Crystal record: InGaSe2Te (R3m)

This crystal was derived from SbGaSe2Te (R3m; itself made from Sb2Se2Te by substitution) by replacing Sb by Bi, then replacing Bi by In.

How was it computed?
PBE+D3(BJ): plane-wave DFT (VASP), gave the structure
r2SCAN+D3(BJ): meta-GGA DFT (our DFT code), relaxed for itself
LDA: plane-wave DFT (our DFT code), relaxed for itself

Computing times, on virtual CPUs of a shared Intel Xeon (Granite Rapids) server
Method | k-points | One run
PBE+D3(BJ) (VASP) | 12×12×12 | not given
LDA (our DFT code) | 12×12×12 | 91 s on 1 CPU
r2SCAN+D3(BJ) (our DFT code) | 12×12×12 | 3.4 min on 1 CPU
One run is the wall time to compute the 5-atom cell from scratch, at fixed geometry with those k-points, plus any analysis of its bands, orbitals and charges, which differs between methods.

A machine-learned potential finds that this structure, once disturbed, distorts and gains at least 55 meV per atom. The density of states is a broadened average over interpolated bands, and can be 20% or more from the value at the Fermi level itself.

Where are the atoms?
{"space_group": "R3m (No. 160, hexagonal axes)", "abc_angstrom": [3.862, 3.862, 28.804], "angles": [90, 90, 120], "sites": [["Ga", "3a", 0, 0, 0.3936], ["Se", "3a", 0, 0, 0.9981], ["Se", "3a", 0, 0, 0.7687], ["In", "3a", 0, 0, 0.6039], ["Te", "3a", 0, 0, 0.2066]]}

What does the calculation predict?
Property | Method and value
Formation energy (eV/atom) | PBE+D3(BJ) gives −0.343, r2SCAN+D3(BJ) gives −0.442, LDA gives −0.336
Volume per atom (Å³) | PBE+D3(BJ) gives 24.80, r2SCAN+D3(BJ) gives 25.32, LDA gives 23.89
Density of states at E_F (states/eV per atom) | PBE+D3(BJ) gives 0.30, r2SCAN+D3(BJ) gives 0.26, LDA gives 0.29

It has no band gap in PBE+D3(BJ).